Relaxed structures: SnGe7

One point defect at a time was put into SnGe7: Ge vacancy (site 5 of 7); Sn vacancy; Ge-on-Sn antisite. The perfect cell has 32 atoms. Its lattice was held, and the atoms relaxed.

SnGe7 (Imm2), relaxed in r2SCAN:
{"group": "Imm2", "cell": {"a": 4.086, "b": 26.853, "c": 7.082}, "sites": [["Ge", "4d", 0, 0.0465, 0.6619], ["Ge", "4d", 0, 0.0723, 0.9989], ["Ge", "4d", 0, 0.2025, 0.3426], ["Ge", "4d", 0, 0.2943, 0.3223], ["Ge", "4d", 0, 0.3278, 0.0019], ["Ge", "4d", 0, 0.4206, 0.0022], ["Ge", "4d", 0, 0.4538, 0.6727], ["Sn", "4d", 0, 0.1694, 0.9976]]}

SnGe7 (Imm2), relaxed in PBEsol:
{"group": "Imm2", "cell": {"a": 4.084, "b": 26.814, "c": 7.074}, "sites": [["Ge", "4d", 0, 0.0462, 0.3266], ["Ge", "4d", 0, 0.0795, 0.9975], ["Ge", "4d", 0, 0.1722, 0.9981], ["Ge", "4d", 0, 0.2058, 0.6774], ["Ge", "4d", 0, 0.2976, 0.6576], ["Ge", "4d", 0, 0.4281, 0.0012], ["Ge", "4d", 0, 0.4535, 0.3388], ["Sn", "4d", 0, 0.3309, 0.0027]]}

A neutral Ge vacancy (site 5 of 7) in SnGe7 (Imm2), 32-atom cell, relaxed in r2SCAN:
31
Lattice="-8.1713 0 0 -4.0856 0 7.0824 2.0428 13.4267 3.5412" pbc="T T T"
Ge -6.123 5.665 1.559
Ge -8.173 1.198 2.379
Ge -4.084 1.248 2.461
Ge -6.123 11.175 3.354
Ge -6.147 2.071 3.597
Ge -2.025 2.13 3.57
Ge -2.036 4.654 3.623
Ge -2.045 11.479 3.559
Ge -6.143 4.56 3.737
Sn -2.044 8.866 3.698
Ge -8.188 5.505 4.799
Ge -4.077 5.493 4.785
Ge -7.963 7.981 4.816
Ge -4.298 7.976 4.811
Ge -6.126 12.078 5.763
Ge -10.218 1.246 5.921
Ge -2.041 12.177 5.948
Ge -6.12 1.246 5.954
Ge -8.118 11.321 7.033
Ge -4.136 11.325 7.04
Ge -4.069 2.032 7.136
Ge -8.151 8.849 7.145
Ge -4.108 8.847 7.144
Ge -8.185 1.99 7.17
Sn -8.226 4.636 7.26
Sn -4.029 4.667 7.258
Ge -6.131 8.076 8.301
Ge -6.132 5.6 8.443
Sn -10.213 8.416 8.905
Ge -8.163 12.166 9.38
Ge -4.09 12.163 9.395

A neutral Ge vacancy (site 5 of 7) in SnGe7 (Imm2), 32-atom cell, relaxed in PBEsol:
31
Lattice="-8.1677 0 0 -4.0838 0 7.0738 2.0419 13.4069 3.5369" pbc="T T T"
Ge -6.117 5.68 1.542
Ge -8.178 1.189 2.375
Ge -4.078 1.246 2.457
Ge -6.121 11.129 3.381
Ge -6.149 2.051 3.582
Ge -2.023 2.136 3.57
Ge -2.036 4.659 3.619
Ge -2.044 11.429 3.565
Ge -6.144 4.534 3.709
Sn -2.042 8.807 3.767
Ge -4.098 5.522 4.741
Ge -7.804 8.029 4.744
Ge -4.444 8.017 4.742
Ge -8.163 5.541 4.756
Ge -6.125 12.046 5.774
Ge -10.216 1.233 5.913
Ge -6.12 1.235 5.944
Ge -2.037 12.153 5.948
Ge -8.12 11.278 7.04
Ge -4.127 11.286 7.045
Ge -4.069 2.033 7.123
Ge -8.176 8.801 7.127
Ge -4.078 8.803 7.125
Ge -8.182 1.989 7.156
Sn -8.219 4.638 7.213
Sn -4.028 4.671 7.214
Ge -6.127 8.097 8.321
Ge -6.129 5.623 8.429
Sn -10.206 8.425 9.021
Ge -8.163 12.127 9.387
Ge -4.085 12.125 9.4

A neutral Sn vacancy in SnGe7 (Imm2), 32-atom cell, relaxed in r2SCAN:
31
Lattice="-8.1713 0 0 -4.0856 0 7.0824 2.0428 13.4267 3.5412" pbc="T T T"
Ge -8.165 1.237 2.396
Ge -4.093 1.209 2.361
Ge -6.124 2.124 3.539
Ge -2.05 2.083 3.529
Ge -2.05 4.595 3.543
Ge -6.128 4.657 3.537
Ge -2.036 11.123 3.51
Ge -6.125 11.466 3.537
Sn -6.13 8.855 3.648
Ge -8.192 5.532 4.64
Ge -4.072 5.533 4.645
Ge -8.433 8.023 4.722
Ge -3.834 8.02 4.731
Ge -2.041 12.095 5.844
Ge -10.196 1.202 5.883
Ge -6.147 1.204 5.882
Ge -6.124 12.158 5.93
Ge -4.086 1.94 7.092
Ge -8.171 1.984 7.089
Sn -8.167 4.612 7.088
Sn -4.094 4.578 7.082
Ge -8.204 8.823 7.07
Ge -4.051 8.827 7.074
Ge -8.191 11.31 7.071
Ge -4.061 11.309 7.07
Ge -6.126 8.073 8.238
Ge -10.222 5.545 8.344
Ge -10.214 8.02 8.261
Ge -6.123 5.592 8.367
Ge -8.127 12.107 9.431
Ge -4.12 12.111 9.428

A neutral Sn vacancy in SnGe7 (Imm2), 32-atom cell, relaxed in PBEsol:
31
Lattice="-8.1677 0 0 -4.0838 0 7.0738 2.0419 13.4069 3.5369" pbc="T T T"
Ge -4.097 1.189 2.346
Ge -8.157 1.229 2.395
Ge -6.117 2.124 3.535
Ge -2.054 2.056 3.52
Ge -2.055 4.56 3.531
Ge -6.124 4.662 3.536
Ge -2.037 11 3.488
Ge -6.123 11.425 3.54
Sn -6.128 8.8 3.724
Ge -8.208 5.563 4.607
Ge -4.053 5.57 4.618
Ge -3.661 8.071 4.671
Ge -0.436 8.07 4.657
Ge -2.042 12.049 5.811
Ge -10.189 1.184 5.878
Ge -6.146 1.185 5.874
Ge -6.119 12.129 5.931
Ge -4.085 1.939 7.08
Ge -8.165 1.997 7.074
Sn -8.158 4.63 7.06
Sn -4.096 4.585 7.055
Ge -8.18 8.782 7.051
Ge -4.067 8.785 7.059
Ge -8.194 11.272 7.059
Ge -4.05 11.27 7.061
Ge -10.218 5.573 8.332
Ge -10.208 8.053 8.28
Ge -6.117 5.625 8.372
Ge -6.122 8.136 8.372
Ge -8.116 12.061 9.425
Ge -4.127 12.064 9.422

A neutral Ge-on-Sn antisite in SnGe7 (Imm2), 32-atom cell, relaxed in r2SCAN:
32
Lattice="-8.1713 0 0 -4.0856 0 7.0824 2.0428 13.4267 3.5412" pbc="T T T"
Ge -4.089 1.232 2.38
Ge -8.168 1.251 2.392
Ge -6.125 2.132 3.534
Ge -2.045 2.108 3.53
Ge -6.127 4.643 3.534
Ge -2.045 4.604 3.532
Ge -6.129 11.481 3.55
Sn -6.129 8.878 3.557
Ge -2.042 8.858 3.555
Ge -2.042 11.341 3.552
Ge -8.187 5.47 4.645
Ge -4.07 5.475 4.644
Ge -8.251 7.958 4.747
Ge -4.006 7.961 4.747
Ge -10.201 1.221 5.871
Ge -6.14 1.218 5.868
Ge -2.044 12.149 5.918
Ge -6.127 12.178 5.937
Ge -4.088 1.943 7.083
Ge -8.167 1.968 7.089
Sn -8.164 4.585 7.096
Sn -4.093 4.566 7.086
Ge -8.177 8.808 7.07
Ge -4.08 8.809 7.069
Ge -8.174 11.296 7.073
Ge -4.083 11.294 7.072
Ge -10.215 7.992 8.198
Ge -10.22 5.525 8.339
Ge -6.127 8.027 8.283
Ge -6.123 5.543 8.362
Ge -8.156 12.156 9.416
Ge -4.101 12.155 9.414

A neutral Ge-on-Sn antisite in SnGe7 (Imm2), 32-atom cell, relaxed in PBEsol:
32
Lattice="-8.1677 0 0 -4.0838 0 7.0738 2.0419 13.4069 3.5369" pbc="T T T"
Ge -4.088 1.23 2.38
Ge -8.164 1.25 2.394
Ge -6.122 2.13 3.529
Ge -2.045 2.103 3.524
Ge -6.123 4.635 3.532
Ge -2.045 4.593 3.528
Ge -2.042 11.332 3.548
Ge -6.126 11.479 3.546
Sn -6.126 8.875 3.556
Ge -2.041 8.852 3.551
Ge -8.184 5.461 4.638
Ge -4.068 5.466 4.639
Ge -8.248 7.946 4.74
Ge -4.004 7.95 4.74
Ge -10.196 1.22 5.861
Ge -6.139 1.217 5.857
Ge -2.043 12.13 5.913
Ge -6.124 12.159 5.935
Ge -4.087 1.926 7.075
Ge -8.164 1.959 7.081
Sn -4.092 4.548 7.078
Sn -8.159 4.573 7.087
Ge -8.173 8.795 7.061
Ge -4.079 8.796 7.06
Ge -8.171 11.279 7.062
Ge -4.081 11.277 7.061
Ge -10.211 7.985 8.189
Ge -10.216 5.519 8.328
Ge -6.124 8.02 8.273
Ge -6.119 5.537 8.351
Ge -8.15 12.135 9.402
Ge -4.101 12.134 9.399
